Relaxed structures: InAlAsSb

In InAlAsSb, one Al atom in 7 was replaced by Zn, Ga or Ge. All runs used one cell of 28 atoms, in which the atoms and the lattice relaxed.

Zn substituting for Al in InAlAsSb (R3m), 1 in 7, relaxed in r2SCAN (VASP):
{"group": "R3", "cell": {"a": 11.454, "c": 21.292}, "sites": [["Al", "9b", 0.0501, 0.8106, 0.6185], ["Al", "9b", 0.1413, 0.4271, 0.9514], ["As", "3a", 0, 0, 0.0657], ["As", "9b", 0.048, 0.81, 0.7336], ["As", "9b", 0.1433, 0.4278, 0.0664], ["In", "3a", 0, 0, 0.4415], ["In", "9b", 0.0464, 0.8112, 0.1088], ["In", "9b", 0.1422, 0.4274, 0.4429], ["Sb", "3a", 0, 0, 0.5748], ["Sb", "9b", 0.0474, 0.8085, 0.242], ["Sb", "9b", 0.1454, 0.4319, 0.5752], ["Zn", "3a", 0, 0, 0.9517]]}

Zn substituting for Al in InAlAsSb (R3m), 1 in 7, relaxed in PBEsol (VASP):
{"group": "R3", "cell": {"a": 11.416, "c": 21.229}, "sites": [["Al", "9b", 0.0505, 0.8108, 0.6184], ["Al", "9b", 0.1411, 0.427, 0.9512], ["As", "3a", 0, 0, 0.0653], ["As", "9b", 0.048, 0.81, 0.734], ["As", "9b", 0.1433, 0.4276, 0.0668], ["In", "3a", 0, 0, 0.4415], ["In", "9b", 0.0462, 0.8112, 0.1089], ["In", "9b", 0.1421, 0.4273, 0.443], ["Sb", "3a", 0, 0, 0.5745], ["Sb", "9b", 0.0473, 0.8085, 0.2418], ["Sb", "9b", 0.1464, 0.4332, 0.5751], ["Zn", "3a", 0, 0, 0.9515]]}

Ga substituting for Al in InAlAsSb (R3m), 1 in 7, relaxed in r2SCAN (VASP):
{"group": "R3", "cell": {"a": 11.494, "c": 21.196}, "sites": [["Al", "9b", 0.0476, 0.8093, 0.618], ["Al", "9b", 0.1432, 0.4284, 0.9514], ["As", "3a", 0, 0, 0.0664], ["As", "9b", 0.0475, 0.8095, 0.7336], ["As", "9b", 0.1428, 0.4285, 0.0671], ["Ga", "3a", 0, 0, 0.9503], ["In", "3a", 0, 0, 0.442], ["In", "9b", 0.0475, 0.8098, 0.1085], ["In", "9b", 0.1429, 0.4287, 0.4421], ["Sb", "3a", 0, 0, 0.5756], ["Sb", "9b", 0.0481, 0.8099, 0.2422], ["Sb", "9b", 0.1433, 0.4292, 0.5757]]}

Ga substituting for Al in InAlAsSb (R3m), 1 in 7, relaxed in PBEsol (VASP):
{"group": "R3", "cell": {"a": 11.467, "c": 21.133}, "sites": [["Al", "9b", 0.0483, 0.2384, 0.0011], ["Al", "9b", 0.1427, 0.7144, 0.3345], ["As", "3a", 0, 0, 0.2192], ["As", "9b", 0.0477, 0.2382, 0.8849], ["As", "9b", 0.1428, 0.7142, 0.2184], ["Ga", "3a", 0, 0, 0.3355], ["In", "3a", 0, 0, 0.8438], ["In", "9b", 0.0476, 0.238, 0.5103], ["In", "9b", 0.1431, 0.7141, 0.8439], ["Sb", "3a", 0, 0, 0.7104], ["Sb", "9b", 0.0473, 0.2371, 0.3768], ["Sb", "9b", 0.1433, 0.7149, 0.7105]]}

Ge substituting for Al in InAlAsSb (R3m), 1 in 7, relaxed in r2SCAN (VASP):
{"group": "R3", "cell": {"a": 11.538, "c": 21.254}, "sites": [["Al", "9b", 0.0462, 0.8089, 0.6184], ["Al", "9b", 0.1442, 0.4296, 0.9516], ["As", "3a", 0, 0, 0.0691], ["As", "9b", 0.0481, 0.8096, 0.7339], ["As", "9b", 0.1431, 0.4289, 0.067], ["Ge", "3a", 0, 0, 0.951], ["In", "3a", 0, 0, 0.4418], ["In", "9b", 0.0484, 0.8088, 0.1086], ["In", "9b", 0.1433, 0.4287, 0.4411], ["Sb", "3a", 0, 0, 0.5755], ["Sb", "9b", 0.0479, 0.8097, 0.2422], ["Sb", "9b", 0.1398, 0.4245, 0.5748]]}

Ge substituting for Al in InAlAsSb (R3m), 1 in 7, relaxed in PBEsol (VASP):
{"group": "R3", "cell": {"a": 11.505, "c": 21.192}, "sites": [["Al", "9b", 0.0484, 0.2371, 0.0008], ["Al", "9b", 0.1421, 0.7127, 0.334], ["As", "3a", 0, 0, 0.2169], ["As", "9b", 0.0472, 0.2377, 0.8849], ["As", "9b", 0.1429, 0.7148, 0.2181], ["Ge", "3a", 0, 0, 0.3349], ["In", "3a", 0, 0, 0.8439], ["In", "9b", 0.0479, 0.2377, 0.5113], ["In", "9b", 0.1423, 0.7152, 0.844], ["Sb", "3a", 0, 0, 0.7106], ["Sb", "9b", 0.0484, 0.2414, 0.3776], ["Sb", "9b", 0.1435, 0.715, 0.7106]]}
